Relaxed structures: Ta2VC3

The outermost plane of Ta on both faces of a (001) film of Ta2VC3 was replaced by Nb, Mo or Hf. The film has 18 atoms in its cell. They relaxed, at the in-plane lattice that an earlier step gave it.

A (001) film of Ta2VC3, about 14 Å thick ({110} on the underlying cubic axes), relaxed in PBE (GPAW):
18
Lattice="4.4013 0 0 0 3.1094 0 0 0 25.375" pbc="T T F"
C 2.201 0 6.491
Ta 0 0 6.645
V 2.201 1.555 7.908
C 0 1.555 8.016
C 2.201 0 9.548
Ta 0 0 9.584
C 0 1.555 11.174
Ta 2.201 1.555 11.155
V 0 0 12.687
C 2.201 0 12.687
C 0 1.555 14.201
Ta 2.201 1.555 14.22
Ta 0 0 15.791
C 2.201 0 15.827
C 0 1.555 17.359
V 2.201 1.555 17.467
Ta 0 0 18.73
C 2.201 0 18.884

A (001) film of Ta2VC3, about 14 Å thick ({110} on the underlying cubic axes), with Nb for the outermost Ta, relaxed in PBE (GPAW):
18
Lattice="4.4013 0 0 0 3.1094 0 0 0 25.3948" pbc="T T F"
C 2.201 0 6.535
Nb 0 0 6.66
V 2.201 1.555 7.902
C 0 1.555 8.023
Ta 0 0 9.589
C 2.201 0 9.563
C 0 1.555 11.182
Ta 2.201 1.555 11.166
V 0 0 12.697
C 2.201 0 12.697
C 0 1.555 14.213
Ta 2.201 1.555 14.229
Ta 0 0 15.806
C 2.201 0 15.832
C 0 1.555 17.371
V 2.201 1.555 17.493
Nb 0 0 18.735
C 2.201 0 18.86

A (001) film of Ta2VC3, about 14 Å thick ({110} on the underlying cubic axes), with Mo for the outermost Ta, relaxed in PBE (GPAW):
18
Lattice="4.4013 0 0 0 3.1094 0 0 0 25.3948" pbc="T T F"
C 2.201 0 6.521
Mo 0 0 6.726
V 2.201 1.555 7.884
C 0 1.555 8.012
Ta 0 0 9.577
C 2.201 0 9.562
C 0 1.555 11.162
Ta 2.201 1.555 11.172
V 0 0 12.697
C 2.201 0 12.697
C 0 1.555 14.233
Ta 2.201 1.555 14.223
Ta 0 0 15.817
C 2.201 0 15.833
C 0 1.555 17.383
V 2.201 1.555 17.51
Mo 0 0 18.669
C 2.201 0 18.873

A (001) film of Ta2VC3, about 14 Å thick ({110} on the underlying cubic axes), with Hf for the outermost Ta, relaxed in PBE (GPAW):
18
Lattice="4.4013 0 0 0 3.1094 0 0 0 25.3948" pbc="T T F"
Hf 0 0 6.496
C 2.201 0 6.648
V 2.201 1.555 7.935
C 0 1.555 8.006
Ta 0 0 9.582
C 2.201 0 9.575
C 0 1.555 11.182
Ta 2.201 1.555 11.173
V 0 0 12.697
C 2.201 0 12.697
C 0 1.555 14.212
Ta 2.201 1.555 14.222
Ta 0 0 15.813
C 2.201 0 15.82
C 0 1.555 17.388
V 2.201 1.555 17.46
C 2.201 0 18.746
Hf 0 0 18.898
